Relaxed structures from a DFT study of interstitial W in TiO2 (P42/mnm)

They can include metastable forms and reference structures, such as a clean host or a free molecule. Learned potentials proposed many of the starting structures, and made any amorphous part.

A periodic cell (O52Ti26W, charge +4), relaxed in r2SCAN:
79
Lattice="9.1927 0 -2.9531 0 4.5963 -8.8593 4.5963 9.1927 0" pbc="T T T"
Ti 6.852 7.101 -10.386
O 10.043 8.368 -10.359
Ti 11.454 11.323 -10.406
O 8.206 10.094 -10.334
O 10.164 12.974 -10.253
O 8.094 5.396 -10.215
Ti 9.477 4.549 -8.864
Ti 6.807 4.594 -8.87
W 4.294 4.718 -8.857
O 10.546 6.057 -8.868
O 5.767 6.223 -8.861
O 3.164 7.791 -8.882
O 7.788 7.794 -8.858
Ti 4.527 9.202 -8.87
Ti 9.127 9.227 -8.87
O 10.518 10.621 -8.865
O 12.496 12.238 -8.861
O 7.784 12.381 -8.859
O 1.288 6.063 -8.841
O 5.937 10.612 -8.848
O 5.565 3.782 -7.475
O 8.09 5.395 -7.506
O 0.925 3.738 -7.446
Ti 2.167 7.035 -7.424
Ti 11.485 6.957 -7.391
O 10.082 8.345 -7.396
O 5.487 8.376 -7.368
O 12.83 10.036 -7.351
O 3.632 10.051 -7.392
O 8.237 10.076 -7.376
Ti 11.478 11.319 -7.353
O 3.595 5.498 -7.346
Ti 6.861 7.083 -7.308
Ti 6.833 11.428 -7.333
O 3.197 3.191 -5.922
O 7.746 3.183 -5.926
Ti 9.06 4.61 -5.937
O 5.945 6.049 -5.936
O 10.502 6.045 -5.943
O 3.175 7.813 -5.925
O 7.793 7.812 -5.881
Ti 4.565 9.174 -5.871
Ti 9.183 9.192 -5.946
O 5.931 10.64 -5.882
O 10.522 10.614 -5.885
Ti 4.654 4.623 -5.825
O 9.998 3.752 -4.462
O 3.66 5.504 -4.464
O 8.207 5.517 -4.456
Ti 11.431 6.896 -4.512
Ti 2.358 2.314 -4.429
Ti 6.858 2.292 -4.427
O 0.925 3.741 -4.373
O 5.472 3.73 -4.409
Ti 6.858 6.933 -4.366
O 5.479 8.323 -4.428
O 10.076 8.321 -4.43
O 8.276 10.093 -4.413
O 12.826 10.095 -4.432
O 1.348 1.419 -2.96
O 7.777 3.216 -2.978
Ti 9.082 4.7 -2.973
O 5.919 6.049 -2.953
O 10.501 6.015 -2.989
O 3.18 7.781 -2.955
Ti 9.202 9.202 -3.028
O 5.945 1.448 -2.92
O 3.161 3.21 -2.93
Ti 4.467 4.62 -2.948
O 7.781 7.797 -2.927
O 12.34 7.774 -2.939
Ti 4.629 9.208 -2.911
Ti 13.626 9.174 -2.943
O 3.586 0.898 -1.509
Ti 2.083 2.382 -1.474
O 5.476 3.795 -1.504
O 3.623 5.503 -1.465
Ti 6.774 6.877 -1.478
O 5.441 8.322 -1.428

A periodic cell (O52Ti26W, charge +2), relaxed in r2SCAN:
79
Lattice="9.1927 0 -2.9531 0 4.5963 -8.8593 4.5963 9.1927 0" pbc="T T T"
O 8.252 10.006 -10.358
O 10.213 12.9 -10.417
Ti 6.865 6.984 -10.349
O 10.133 8.381 -10.302
Ti 11.526 11.403 -10.315
O 8.181 5.484 -10.239
Ti 4.976 4.455 -8.861
O 10.579 6.025 -8.855
O 1.112 6.262 -8.856
O 3.238 7.754 -8.855
O 7.808 7.793 -8.854
Ti 4.593 9.19 -8.851
O 5.96 10.634 -8.854
O 8.077 12.129 -8.852
O 12.453 12.354 -8.872
W 2.302 4.603 -8.848
Ti 9.219 4.62 -8.798
O 5.972 6.033 -8.843
Ti 9.191 9.18 -8.842
O 10.574 10.639 -8.835
O 1.02 3.834 -7.482
O 3.582 5.359 -7.482
O 8.286 5.49 -7.401
Ti 6.927 6.924 -7.363
Ti 2.268 6.981 -7.359
O 5.534 8.322 -7.384
O 10.125 8.311 -7.382
O 3.693 10.047 -7.367
O 12.912 10.069 -7.358
Ti 6.923 11.398 -7.359
Ti 11.584 11.457 -7.371
O 5.623 3.721 -7.299
O 8.264 10.006 -7.341
O 3.215 3.179 -5.906
O 7.819 3.185 -5.88
Ti 4.581 4.592 -5.876
Ti 9.157 4.595 -5.883
O 5.95 6.026 -5.923
O 10.57 6.034 -5.908
O 3.236 7.784 -5.887
O 7.82 7.758 -5.89
Ti 4.642 9.148 -5.904
Ti 9.228 9.199 -5.909
O 5.979 10.598 -5.881
O 10.572 10.604 -5.921
O 10.126 3.785 -4.461
O 12.768 10.066 -4.499
Ti 2.299 2.308 -4.429
Ti 6.806 2.329 -4.432
O 0.911 3.711 -4.416
O 5.479 3.722 -4.442
O 3.681 5.497 -4.435
O 8.263 5.48 -4.417
Ti 2.31 6.91 -4.415
Ti 6.889 6.875 -4.439
Ti 11.459 6.875 -4.445
O 5.516 8.293 -4.41
O 10.101 8.3 -4.396
O 8.288 10.077 -4.427
O 7.815 3.149 -2.965
O 3.22 3.192 -2.963
O 5.96 6.004 -2.958
O 12.419 7.756 -2.953
Ti 4.623 9.199 -2.968
Ti 9.16 9.171 -2.991
Ti 8.821 0.139 -2.936
O 1.384 1.418 -2.938
O 5.94 1.437 -2.926
Ti 4.547 4.641 -2.935
Ti 9.207 4.61 -2.948
O 10.583 5.995 -2.943
O 3.244 7.763 -2.921
O 7.81 7.767 -2.943
Ti 2.267 2.389 -1.493
O 5.506 3.744 -1.478
O 3.663 5.468 -1.461
Ti 6.926 6.799 -1.497
O 3.583 0.763 -1.362
O 5.622 8.435 -1.364

A periodic cell (O52Ti26W, charge +2, atomic moments summing to 1.9 μB), relaxed in r2SCAN:
79
Lattice="9.1927 0 -2.9531 0 4.5963 -8.8593 4.5963 9.1927 0" pbc="T T T"
O 10.21 12.903 -10.409
Ti 6.87 6.982 -10.345
O 10.129 8.367 -10.311
O 8.258 10.018 -10.349
Ti 11.518 11.403 -10.316
O 8.182 5.48 -10.248
Ti 4.961 4.483 -8.862
W 2.301 4.604 -8.85
O 10.581 6.031 -8.864
O 1.13 6.219 -8.853
O 3.238 7.769 -8.853
O 7.815 7.8 -8.854
Ti 4.595 9.193 -8.851
O 5.959 10.621 -8.853
O 8.059 12.172 -8.855
O 12.446 12.352 -8.871
Ti 9.227 4.612 -8.818
O 5.981 6.051 -8.842
Ti 9.199 9.176 -8.836
O 10.573 10.628 -8.834
O 1.004 3.816 -7.457
O 3.59 5.378 -7.456
O 8.293 5.493 -7.401
Ti 6.929 6.921 -7.364
Ti 11.488 6.892 -7.358
O 5.534 8.324 -7.379
O 10.122 8.311 -7.379
O 3.691 10.047 -7.364
O 12.914 10.073 -7.359
Ti 11.581 11.458 -7.373
O 5.62 3.725 -7.306
Ti 2.292 7.018 -7.341
O 8.268 10.017 -7.348
Ti 6.912 11.376 -7.347
O 3.212 3.173 -5.913
O 7.819 3.185 -5.882
Ti 4.579 4.596 -5.885
Ti 9.15 4.592 -5.9
O 5.957 6.03 -5.921
O 10.567 6.024 -5.907
O 3.236 7.787 -5.88
O 7.823 7.769 -5.892
Ti 4.641 9.151 -5.9
Ti 9.236 9.204 -5.895
O 5.976 10.595 -5.881
O 10.571 10.605 -5.92
O 10.121 3.775 -4.455
O 12.769 10.063 -4.491
Ti 2.3 2.305 -4.426
Ti 6.809 2.329 -4.431
O 0.913 3.707 -4.418
O 5.476 3.718 -4.44
O 3.677 5.496 -4.435
O 8.265 5.479 -4.421
Ti 6.901 6.896 -4.448
Ti 11.46 6.876 -4.442
O 5.519 8.294 -4.409
O 10.095 8.297 -4.399
O 8.286 10.08 -4.425
O 3.222 3.194 -2.964
O 7.814 3.159 -2.965
Ti 9.197 4.611 -2.959
O 5.96 6.002 -2.966
O 12.411 7.738 -2.954
Ti 4.622 9.197 -2.958
Ti 9.158 9.177 -2.976
Ti 8.836 0.112 -2.937
O 1.387 1.424 -2.931
O 5.947 1.438 -2.927
Ti 4.55 4.638 -2.941
O 10.575 5.988 -2.944
O 3.238 7.759 -2.924
O 7.809 7.759 -2.934
Ti 2.282 2.412 -1.501
O 5.508 3.744 -1.48
O 3.662 5.466 -1.465
Ti 6.906 6.764 -1.511
O 3.599 0.782 -1.389
O 5.614 8.415 -1.389

A periodic cell (O52Ti26W), relaxed in r2SCAN:
79
Lattice="9.1927 0 -2.9531 0 4.5963 -8.8593 4.5963 9.1927 0" pbc="T T T"
O 8.269 10.026 -10.355
O 10.233 12.903 -10.417
Ti 6.867 6.995 -10.326
O 10.121 8.358 -10.308
Ti 11.522 11.392 -10.334
O 8.159 5.483 -10.236
Ti 4.989 4.472 -8.861
W 2.301 4.589 -8.85
O 10.574 6 -8.855
O 1.064 6.217 -8.862
O 3.233 7.776 -8.859
Ti 4.595 9.196 -8.852
Ti 9.181 9.204 -8.859
O 5.966 10.607 -8.851
O 12.44 12.349 -8.87
Ti 9.195 4.594 -8.798
O 5.98 6.059 -8.838
O 7.812 7.802 -8.848
O 10.575 10.632 -8.835
O 8.14 12.161 -8.847
O 3.631 5.35 -7.455
O 0.957 3.845 -7.446
O 8.281 5.493 -7.38
Ti 2.288 6.909 -7.41
O 5.533 8.321 -7.379
O 10.123 8.313 -7.383
O 3.692 10.049 -7.363
O 8.266 10.026 -7.351
O 12.899 10.068 -7.371
Ti 11.581 11.442 -7.365
Ti 6.916 11.487 -7.39
O 5.647 3.734 -7.298
Ti 6.947 6.917 -7.326
O 3.217 3.201 -5.894
O 7.827 3.174 -5.878
Ti 4.595 4.615 -5.881
Ti 9.192 4.594 -5.862
O 5.958 6.036 -5.915
O 10.563 6.02 -5.917
O 3.237 7.772 -5.9
O 7.827 7.774 -5.882
Ti 4.672 9.161 -5.908
Ti 9.194 9.199 -5.93
O 5.972 10.609 -5.886
O 10.563 10.615 -5.921
Ti 2.303 6.925 -4.483
Ti 11.445 6.879 -4.478
O 12.741 10.054 -4.499
Ti 2.301 2.304 -4.426
Ti 6.809 2.346 -4.438
O 0.901 3.698 -4.411
O 5.49 3.723 -4.43
O 10.125 3.764 -4.449
O 3.682 5.502 -4.431
O 8.263 5.479 -4.419
Ti 6.892 6.865 -4.365
O 5.512 8.289 -4.415
O 10.108 8.298 -4.415
O 8.299 10.089 -4.43
O 3.226 3.18 -2.96
O 7.815 3.156 -2.961
O 12.41 7.73 -2.957
Ti 4.604 9.182 -2.966
Ti 9.194 9.196 -2.991
Ti 8.804 0.126 -2.933
O 1.38 1.394 -2.949
O 5.953 1.443 -2.925
Ti 4.525 4.628 -2.939
Ti 9.215 4.59 -2.935
O 5.958 6.015 -2.95
O 10.579 5.989 -2.948
O 3.233 7.753 -2.932
O 7.818 7.791 -2.949
Ti 2.278 2.309 -1.462
O 5.505 3.742 -1.482
O 3.663 5.469 -1.468
O 3.638 0.752 -1.397
Ti 6.912 6.881 -1.439
O 5.564 8.44 -1.396

A periodic cell (O52Ti26W, charge +6), relaxed in r2SCAN:
79
Lattice="9.1927 0 -2.9531 0 4.5963 -8.8593 4.5963 9.1927 0" pbc="T T T"
Ti 6.906 4.563 -10.413
Ti 6.858 7.268 -10.352
O 8.392 5.646 -10.316
O 10.033 8.36 -10.339
O 8.233 10.123 -10.322
Ti 11.397 11.084 -10.309
O 9.895 12.771 -10.306
O 6.042 5.824 -9.001
O 12.209 12.523 -9.008
Ti 0.211 4.624 -8.909
O 10.631 6.015 -8.864
O 3.131 7.864 -8.863
O 7.701 12.465 -8.851
W 4.359 4.622 -8.77
Ti 9.392 4.641 -8.815
O 1.424 6.022 -8.844
O 7.717 7.846 -8.82
Ti 4.558 9.181 -8.826
Ti 9.101 9.237 -8.82
O 10.564 10.542 -8.772
O 5.967 10.58 -8.844
O 5.41 3.707 -7.458
O 0.865 3.686 -7.381
O 8.297 5.504 -7.415
O 3.678 5.583 -7.415
Ti 11.483 6.967 -7.367
Ti 2.195 7.093 -7.37
O 5.441 8.234 -7.409
O 10.02 8.28 -7.389
O 8.264 10.122 -7.364
O 12.903 10.168 -7.413
Ti 11.561 11.539 -7.374
Ti 6.907 6.835 -7.348
O 3.711 10.082 -7.349
Ti 6.808 11.409 -7.316
O 3.132 3.229 -5.916
O 7.715 3.234 -5.878
Ti 9.13 4.65 -5.903
O 5.963 5.95 -5.927
O 10.572 6.025 -5.887
O 7.724 7.79 -5.927
O 3.151 7.852 -5.896
O 12.324 7.858 -5.896
Ti 4.661 9.096 -5.88
Ti 9.205 9.172 -5.93
O 5.977 10.568 -5.88
O 10.582 10.602 -5.94
Ti 4.614 4.483 -5.777
Ti 6.844 2.217 -4.452
O 3.675 5.523 -4.461
Ti 6.803 6.879 -4.472
Ti 11.42 6.949 -4.465
O 8.272 10.144 -4.452
O 8.293 0.931 -4.396
Ti 2.275 2.315 -4.408
O 5.407 3.639 -4.37
O 0.84 3.677 -4.402
O 10.002 3.715 -4.425
O 8.254 5.547 -4.443
O 5.434 8.275 -4.395
O 9.998 8.313 -4.395
O 7.713 3.271 -3.004
Ti 9.074 4.666 -2.977
O 5.941 5.965 -2.966
O 10.547 5.967 -3.002
O 7.674 7.807 -2.951
Ti 8.921 9.16 -3.032
Ti 4.524 9.291 -2.958
O 1.399 1.395 -2.931
O 3.122 3.251 -2.939
Ti 4.407 4.705 -2.923
O 6.084 1.263 -2.805
O 12.215 7.945 -2.809
Ti 2.179 2.434 -1.49
O 5.387 3.736 -1.491
Ti 6.748 6.803 -1.516
O 5.438 8.274 -1.497
O 3.679 0.934 -1.422
O 3.663 5.593 -1.43

A periodic cell (O52Ti26W, charge +1, atomic moments summing to 0.9 μB), relaxed in r2SCAN:
79
Lattice="9.1927 0 -2.9531 0 4.5963 -8.8593 4.5963 9.1927 0" pbc="T T T"
O 8.259 10.018 -10.357
O 10.222 12.902 -10.417
Ti 6.867 6.987 -10.337
O 10.128 8.367 -10.303
Ti 11.522 11.4 -10.322
O 8.17 5.482 -10.237
Ti 4.979 4.467 -8.861
O 10.579 6.014 -8.853
O 1.086 6.242 -8.858
O 3.235 7.765 -8.856
O 7.811 7.799 -8.851
Ti 4.595 9.193 -8.852
Ti 9.187 9.192 -8.854
O 5.962 10.627 -8.853
O 8.101 12.15 -8.851
O 12.444 12.351 -8.871
W 2.3 4.605 -8.85
Ti 9.217 4.607 -8.804
O 5.982 6.046 -8.838
O 10.575 10.638 -8.835
O 0.978 3.833 -7.462
O 3.62 5.361 -7.463
O 8.287 5.493 -7.393
Ti 2.279 6.945 -7.379
O 5.534 8.322 -7.382
O 10.122 8.313 -7.383
O 3.693 10.049 -7.366
O 12.908 10.069 -7.364
Ti 6.919 11.439 -7.368
Ti 11.585 11.451 -7.367
O 5.634 3.728 -7.299
Ti 6.94 6.921 -7.349
O 8.266 10.016 -7.346
O 3.216 3.19 -5.901
O 7.823 3.181 -5.879
Ti 4.584 4.604 -5.884
Ti 9.171 4.592 -5.878
O 5.957 6.03 -5.918
O 10.569 6.026 -5.914
O 3.237 7.779 -5.89
O 7.822 7.766 -5.885
Ti 4.65 9.152 -5.906
Ti 9.216 9.201 -5.916
O 5.976 10.6 -5.883
O 10.568 10.607 -5.922
O 10.124 3.776 -4.455
Ti 11.45 6.876 -4.455
O 12.755 10.061 -4.498
Ti 2.3 2.304 -4.426
Ti 6.805 2.336 -4.437
O 0.906 3.703 -4.414
O 5.482 3.721 -4.436
O 3.684 5.501 -4.433
O 8.267 5.478 -4.417
Ti 2.307 6.918 -4.437
Ti 6.891 6.87 -4.415
O 5.513 8.289 -4.412
O 10.102 8.297 -4.405
O 8.294 10.084 -4.429
O 3.222 3.188 -2.963
O 7.813 3.15 -2.964
O 5.961 6.008 -2.957
O 12.409 7.743 -2.956
Ti 4.616 9.188 -2.961
Ti 9.171 9.182 -2.987
Ti 8.816 0.129 -2.935
O 1.383 1.406 -2.945
O 5.949 1.44 -2.926
Ti 4.54 4.635 -2.938
Ti 9.208 4.598 -2.94
O 10.58 5.99 -2.946
O 3.237 7.759 -2.927
O 7.812 7.778 -2.946
Ti 2.272 2.349 -1.479
O 5.506 3.743 -1.479
O 3.663 5.468 -1.464
Ti 6.918 6.835 -1.476
O 3.624 0.765 -1.384
O 5.583 8.431 -1.382

A periodic cell (O52Ti26W, charge +3, atomic moments summing to 0.9 μB), relaxed in r2SCAN:
79
Lattice="9.1927 0 -2.9531 0 4.5963 -8.8593 4.5963 9.1927 0" pbc="T T T"
Ti 6.868 6.977 -10.353
O 10.196 12.902 -10.408
O 8.195 5.482 -10.251
O 10.131 8.381 -10.313
O 8.258 10.002 -10.349
Ti 11.519 11.408 -10.309
Ti 4.946 4.474 -8.866
W 2.299 4.597 -8.851
O 10.581 6.038 -8.866
O 1.168 6.242 -8.851
O 3.243 7.763 -8.851
O 7.814 7.793 -8.857
Ti 4.595 9.194 -8.852
O 5.956 10.625 -8.855
O 8.028 12.143 -8.856
O 12.452 12.353 -8.872
Ti 9.234 4.628 -8.816
O 5.967 6.038 -8.846
Ti 9.205 9.161 -8.823
O 10.574 10.629 -8.834
O 1.052 3.811 -7.478
O 3.537 5.376 -7.479
O 8.295 5.489 -7.412
Ti 6.915 6.922 -7.377
O 5.535 8.327 -7.38
O 10.126 8.309 -7.375
O 3.689 10.046 -7.364
O 12.915 10.073 -7.353
Ti 11.575 11.47 -7.378
O 5.602 3.72 -7.31
Ti 11.491 6.883 -7.332
Ti 2.282 7.064 -7.316
O 8.272 10.003 -7.343
Ti 6.923 11.333 -7.338
O 3.215 3.165 -5.916
O 7.814 3.191 -5.883
Ti 4.58 4.581 -5.875
Ti 9.135 4.592 -5.909
O 5.949 6.028 -5.928
O 10.57 6.032 -5.9
O 3.241 7.791 -5.876
O 7.822 7.763 -5.899
Ti 4.635 9.151 -5.904
Ti 9.253 9.204 -5.886
O 5.975 10.592 -5.877
O 10.576 10.602 -5.917
O 10.119 3.785 -4.46
Ti 6.898 6.906 -4.475
O 12.787 10.069 -4.486
Ti 2.3 2.305 -4.426
Ti 6.814 2.319 -4.423
O 0.917 3.717 -4.422
O 5.473 3.719 -4.446
O 3.674 5.489 -4.437
O 8.262 5.482 -4.424
Ti 11.474 6.877 -4.425
O 5.523 8.301 -4.408
O 10.094 8.302 -4.387
O 8.281 10.072 -4.421
O 3.223 3.197 -2.966
O 7.814 3.159 -2.965
Ti 9.191 4.626 -2.976
O 5.955 5.998 -2.973
Ti 4.621 9.212 -2.971
Ti 9.15 9.161 -2.979
Ti 8.853 0.121 -2.932
O 1.385 1.432 -2.926
O 5.938 1.438 -2.926
Ti 4.559 4.641 -2.937
O 10.575 5.995 -2.941
O 3.244 7.761 -2.917
O 7.809 7.752 -2.935
O 12.425 7.752 -2.95
Ti 2.274 2.455 -1.508
O 5.509 3.745 -1.479
O 3.66 5.466 -1.463
Ti 6.917 6.721 -1.534
O 3.549 0.783 -1.366
O 5.661 8.415 -1.371

A periodic cell (O52Ti26W, charge +3, atomic moments summing to 2.8 μB), relaxed in r2SCAN:
79
Lattice="9.1927 0 -2.9531 0 4.5963 -8.8593 4.5963 9.1927 0" pbc="T T T"
Ti 6.881 7.008 -10.366
O 10.201 12.902 -10.411
O 10.132 8.365 -10.317
O 8.258 10.02 -10.343
Ti 11.507 11.379 -10.298
O 8.189 5.485 -10.248
Ti 5.039 4.508 -8.858
W 2.3 4.599 -8.851
O 10.591 6.027 -8.872
O 1.161 6.2 -8.854
O 3.235 7.765 -8.854
O 7.821 7.8 -8.858
Ti 4.597 9.195 -8.852
O 5.962 10.623 -8.851
O 8.036 12.187 -8.851
O 12.438 12.358 -8.875
Ti 9.248 4.61 -8.828
O 6 6.066 -8.847
Ti 9.205 9.161 -8.827
O 10.571 10.62 -8.827
O 0.998 3.836 -7.489
O 3.602 5.358 -7.487
O 8.298 5.496 -7.408
Ti 6.941 6.937 -7.354
O 5.537 8.325 -7.382
O 10.124 8.308 -7.375
O 3.69 10.044 -7.363
O 12.922 10.072 -7.358
Ti 11.6 11.457 -7.38
O 5.616 3.724 -7.301
Ti 11.49 6.888 -7.342
Ti 2.292 7.048 -7.324
O 8.273 10.017 -7.347
Ti 6.924 11.335 -7.332
O 3.204 3.174 -5.921
O 7.815 3.183 -5.88
Ti 4.571 4.601 -5.885
Ti 9.128 4.591 -5.92
O 5.96 6.031 -5.925
O 10.563 6.015 -5.914
O 3.241 7.786 -5.878
O 7.824 7.775 -5.886
Ti 4.642 9.143 -5.9
Ti 9.258 9.202 -5.877
O 5.974 10.594 -5.879
O 10.575 10.607 -5.919
O 10.117 3.773 -4.454
Ti 6.898 6.902 -4.457
Ti 11.449 6.858 -4.45
O 12.774 10.065 -4.496
Ti 2.299 2.303 -4.426
Ti 6.791 2.332 -4.42
O 0.91 3.707 -4.421
O 5.469 3.718 -4.439
O 3.676 5.494 -4.436
O 8.265 5.483 -4.424
O 5.52 8.297 -4.407
O 10.091 8.294 -4.393
O 8.286 10.085 -4.425
O 3.223 3.194 -2.967
O 7.819 3.17 -2.974
Ti 9.187 4.626 -2.971
O 5.956 6.004 -2.967
O 12.39 7.724 -2.953
Ti 4.631 9.192 -2.954
Ti 9.137 9.179 -2.973
Ti 8.757 0.088 -2.938
O 1.398 1.424 -2.924
O 5.95 1.432 -2.923
Ti 4.554 4.646 -2.943
O 10.569 5.989 -2.942
O 3.237 7.76 -2.921
O 7.799 7.762 -2.926
Ti 2.274 2.454 -1.514
O 5.508 3.747 -1.482
O 3.658 5.465 -1.464
Ti 6.905 6.738 -1.522
O 3.604 0.761 -1.356
O 5.598 8.431 -1.356

A periodic cell (O52Ti26W, charge +5, atomic moments summing to 0.9 μB), relaxed in r2SCAN:
79
Lattice="9.1927 0 -2.9531 0 4.5963 -8.8593 4.5963 9.1927 0" pbc="T T T"
Ti 6.834 7.122 -10.391
O 10.037 8.38 -10.361
Ti 11.451 11.312 -10.406
O 8.193 10.096 -10.33
O 8.113 5.389 -10.206
O 10.167 13.01 -10.212
Ti 6.891 4.62 -8.882
Ti 9.556 4.556 -8.864
W 4.238 4.67 -8.852
O 10.566 6.07 -8.872
O 5.781 6.179 -8.861
O 3.156 7.799 -8.885
O 7.775 7.796 -8.861
Ti 4.516 9.208 -8.87
Ti 9.121 9.23 -8.866
O 10.51 10.624 -8.863
O 12.49 12.237 -8.859
O 7.78 12.373 -8.858
O 1.288 6.068 -8.836
O 5.93 10.609 -8.846
O 0.937 3.727 -7.454
O 5.571 3.823 -7.519
O 8.11 5.391 -7.522
O 3.588 5.493 -7.37
Ti 11.501 6.973 -7.38
Ti 2.156 7.065 -7.432
O 10.083 8.347 -7.399
O 5.479 8.373 -7.375
O 3.628 10.052 -7.386
O 8.233 10.076 -7.373
Ti 11.48 11.31 -7.351
Ti 6.846 7.091 -7.313
O 12.829 10.036 -7.349
Ti 6.809 11.389 -7.309
O 3.189 3.191 -5.928
O 7.738 3.189 -5.932
Ti 9.059 4.606 -5.936
O 5.948 6.05 -5.937
O 10.508 6.049 -5.946
O 3.18 7.814 -5.928
O 7.793 7.813 -5.888
Ti 4.558 9.163 -5.866
Ti 9.19 9.187 -5.949
O 5.93 10.628 -5.865
O 10.513 10.624 -5.889
Ti 4.674 4.624 -5.818
O 9.992 3.758 -4.459
O 3.663 5.503 -4.471
O 8.208 5.522 -4.463
Ti 11.428 6.887 -4.512
Ti 2.379 2.314 -4.422
Ti 6.865 2.285 -4.428
O 0.937 3.737 -4.364
O 5.466 3.727 -4.411
Ti 6.873 6.953 -4.376
O 5.477 8.322 -4.426
O 10.077 8.322 -4.428
O 8.282 10.09 -4.405
O 12.829 10.094 -4.431
O 1.355 1.417 -2.955
O 7.773 3.217 -2.979
Ti 4.448 4.617 -2.953
Ti 9.066 4.711 -2.974
O 5.915 6.042 -2.97
O 10.489 6.025 -2.985
Ti 9.215 9.2 -3.034
O 5.946 1.446 -2.922
O 3.163 3.205 -2.921
O 3.182 7.784 -2.949
O 7.779 7.795 -2.916
O 12.331 7.778 -2.93
Ti 4.636 9.214 -2.909
Ti 13.627 9.158 -2.949
O 3.581 0.89 -1.482
Ti 2.064 2.389 -1.468
O 5.466 3.793 -1.501
O 3.622 5.508 -1.468
Ti 6.74 6.842 -1.507
O 5.443 8.317 -1.425
